Relaxed structures: WTiMo2Se8

One point defect at a time was put into WTiMo2Se8: Se vacancy (site 3 of 4); Se vacancy (site 4 of 4). The perfect cell has 24 atoms. Its lattice was held, and the atoms relaxed.

A neutral Se vacancy (site 3 of 4) in WTiMo2Se8 (Imm2), 24-atom cell, relaxed in r2SCAN+rVV10:
23
Lattice="6.6635 0 0 -3.3318 0 -5.8215 1.6659 12.959 -2.9107" pbc="T T T"
Mo -1.666 6.484 -6.801
Mo 1.666 6.473 -6.775
Se 1.665 11.36 -6.789
Se 4.999 11.357 -6.788
W -1.667 0.006 -4.908
W 1.668 0.001 -4.907
Se 4.998 4.836 -4.876
Se 1.666 8.1 -4.869
Se 4.998 8.11 -4.827
Se 0.001 1.613 -3.88
Se 3.331 1.614 -3.878
Mo 0.029 6.471 -3.909
Mo 3.303 6.471 -3.909
Se 3.331 11.284 -3.88
Se 6.665 11.282 -3.88
Se 3.321 4.841 -1.951
Se 6.674 4.841 -1.951
Se 3.362 8.112 -1.974
Se 6.633 8.112 -1.974
Ti -0.001 0.01 -1.82
Ti 3.332 0.007 -1.821
Se 1.666 1.697 -0.963
Se 4.997 1.694 -0.962

A neutral Se vacancy (site 3 of 4) in WTiMo2Se8 (Imm2), 24-atom cell, relaxed in rVV10:
23
Lattice="6.7647 0 0 -3.3823 0 -5.9051 1.6912 12.9995 -2.9526" pbc="T T T"
Mo -1.691 6.501 -6.894
Mo 1.691 6.489 -6.864
Se 1.69 11.372 -6.887
Se 5.074 11.369 -6.886
W -1.693 0.006 -4.978
W 1.693 0.003 -4.978
Se 5.074 4.822 -4.94
Se 1.691 8.149 -4.934
Se 5.074 8.155 -4.893
Mo 0.032 6.487 -3.962
Mo 3.35 6.487 -3.962
Se 0.001 1.646 -3.937
Se 3.381 1.647 -3.935
Se 3.381 11.3 -3.943
Se 6.766 11.299 -3.943
Se 3.373 4.828 -1.974
Se 6.775 4.828 -1.974
Se 3.412 8.158 -1.997
Se 6.736 8.158 -1.997
Ti -0.001 0.012 -1.856
Ti 3.383 0.008 -1.857
Se 1.692 1.723 -0.985
Se 5.073 1.722 -0.984

A neutral Se vacancy (site 4 of 4) in WTiMo2Se8 (Imm2), 24-atom cell, relaxed in r2SCAN+rVV10:
23
Lattice="6.6635 0 0 -3.3318 0 -5.8215 1.6659 12.959 -2.9107" pbc="T T T"
W -0.24 12.919 -7.92
W 3.573 12.919 -7.92
Mo -1.667 6.468 -6.8
Mo 1.666 6.459 -6.799
Se 4.998 11.217 -6.756
Se 1.667 11.893 -6.768
Se 1.663 4.824 -4.858
Se 4.999 4.827 -4.86
Se 1.666 8.111 -4.869
Se 4.996 8.108 -4.862
Ti 4.998 12.925 -4.833
Ti 1.666 12.907 -4.51
Se 3.332 1.666 -3.853
Mo 0.001 6.474 -3.888
Mo 3.33 6.469 -3.888
Se 3.35 11.186 -3.875
Se 6.646 11.186 -3.875
Se 3.329 4.826 -1.953
Se 6.665 4.824 -1.956
Se 3.336 8.109 -1.948
Se 6.658 8.111 -1.946
Se 1.698 1.682 -0.982
Se 4.966 1.683 -0.983

A neutral Se vacancy (site 4 of 4) in WTiMo2Se8 (Imm2), 24-atom cell, relaxed in rVV10:
23
Lattice="6.7647 0 0 -3.3823 0 -5.9051 1.6912 12.9995 -2.9526" pbc="T T T"
W -0.251 12.964 -8.038
W 3.635 12.964 -8.038
Mo -1.693 6.486 -6.9
Mo 1.692 6.477 -6.898
Se 1.692 11.932 -6.864
Se 5.074 11.225 -6.838
Se 1.688 4.811 -4.929
Se 5.076 4.815 -4.931
Se 1.692 8.159 -4.942
Se 5.072 8.154 -4.933
Ti 5.074 12.966 -4.902
Ti 1.692 12.951 -4.573
Se 3.383 1.703 -3.896
Mo 0.001 6.492 -3.945
Mo 3.38 6.487 -3.946
Se 3.399 11.198 -3.932
Se 6.749 11.198 -3.931
Se 3.379 4.816 -1.982
Se 6.767 4.81 -1.986
Se 3.388 8.157 -1.977
Se 6.758 8.159 -1.976
Se 1.723 1.715 -0.996
Se 5.042 1.715 -0.996
